Relaxed structures: Al2GaP2As

Films of Al2GaP2As with (11-20) faces were cut to different thicknesses. Each has the bulk's composition, and bare surfaces. Indices refer to the conventional cell of the ordered crystal (P3m1). The in-plane lattice was held at the bulk's, and all atoms relaxed.

The (11-20) surface of Al2GaP2As (P3m1), 3.9 Å film, relaxed in PBEsol (VASP):
12
Lattice="9.5778 0 0 0 6.7766 0 0 0 14.956" pbc="T T F"
As 5.465 5.845 6.186
P 8.66 1.308 6.34
P 2.246 3.565 6.348
Ga 6.536 0.988 7.219
Al 3.298 5.447 7.237
Al 0.133 3.177 7.253
Al 3.298 2.059 7.719
Ga 6.536 4.376 7.737
Al 0.133 6.566 7.702
P 2.246 0.177 8.608
P 8.66 4.696 8.616
As 5.465 2.456 8.77

The (11-20) surface of Al2GaP2As (P3m1), 5.9 Å film, relaxed in PBEsol (VASP):
18
Lattice="9.5778 0 0 0 6.7766 0 0 0 16.9119" pbc="T T F"
As 5.612 5.604 6.191
P 8.821 1.132 6.342
P 2.355 3.394 6.342
Ga 6.559 0.959 6.83
Al 0.11 3.219 6.912
Al 3.276 5.465 6.882
P 2.284 0.153 8.456
Al 9.462 0.192 8.456
As 5.46 2.419 8.456
Al 2.979 2.459 8.456
Ga 6.275 4.744 8.456
P 8.671 4.698 8.456
Al 0.11 3.219 10
Al 3.276 5.465 10.03
Ga 6.559 0.959 10.082
P 8.821 1.132 10.57
P 2.355 3.394 10.57
As 5.612 5.604 10.721

The (11-20) surface of Al2GaP2As (P3m1), 7.8 Å film, relaxed in PBEsol (VASP):
24
Lattice="9.5778 0 0 0 6.7766 0 0 0 18.8679" pbc="T T F"
As 5.608 5.605 6.154
P 8.813 1.136 6.332
P 2.363 3.392 6.34
Ga 6.579 0.905 6.918
Al 0.155 3.165 7.029
Al 3.324 5.411 7.008
Al 3.045 2.374 8.348
Ga 6.355 4.654 8.308
Al 9.492 0.121 8.351
P 2.297 0.108 8.513
As 5.504 2.368 8.501
P 8.719 4.644 8.52
P 8.719 1.256 10.348
P 2.297 3.496 10.355
As 5.504 5.757 10.367
Al 9.492 3.509 10.517
Al 3.045 5.763 10.52
Ga 6.355 1.266 10.56
Al 0.155 6.553 11.838
Al 3.324 2.023 11.86
Ga 6.579 4.293 11.95
P 2.363 0.004 12.528
P 8.813 4.524 12.536
As 5.608 2.217 12.713
